Crystal record: Mo3S4Te2 (Cm)

The starting structure is that of MoS2 (R3m), with 1/3 of the S replaced by Te in one ordered arrangement.

How was it computed?
Structure relaxed by PBE+D3(BJ) in the program VASP. Relaxed separately: the machine-learned potential MACE-MPA-0+D3(BJ).

Computing times, on virtual CPUs of a shared server
Method | k-points | One run
PBE+D3(BJ) (VASP) | 7×7×7 | 4.3 min on 2 CPUs
MACE-MPA-0+D3(BJ) | n/a | under 1 s on 1 CPU
One run is the wall time to compute the 9-atom cell from scratch, at fixed geometry with those k-points, plus any analysis of its bands, orbitals and charges, which differs between methods.

Spin-orbit coupling is left out of the properties listed below, though the crystal holds Te. The formation energy's elemental references include the S8 molecule.

Where are the atoms?
Monoclinic, Cm (No. 8), with a = 12.772 Å, b = 3.268 Å, c = 9.879 Å, β = 122.2°
S 2a (0.7882, 0, 0.799), 2a (0.0097, 0, 0.753), 2a (0.3330, 0, 0.418), 2a (0.6666, 0, 0.085)
Mo 2a (0.0048, 0, 0.993), 2a (0.3462, 0, 0.670), 2a (0.6713, 0, 0.331)
Te 2a (0.0961, 0, 0.483), 2a (0.4201, 0, 0.133)

What is known of its stability?
At 0 K, MACE-MPA-0+D3(BJ) finds no imaginary vibration in a supercell of 72 atoms.

What does the calculation predict?
Property | PBE+D3(BJ) | MACE-MPA-0+D3(BJ)
Band gap (eV) | 0.55 | n/a
Formation energy (eV/atom) | −0.736 | −0.712
Volume per atom (Å³) | 19.38 | 19.49
Bulk modulus (GPa) | n/a | 65
Harmonic-mean hole mass (m_e) | 0.91 | n/a

In PBE+D3(BJ) the gap is indirect; the valence edge is mainly Mo d and S p; the conduction edge is mainly Mo d.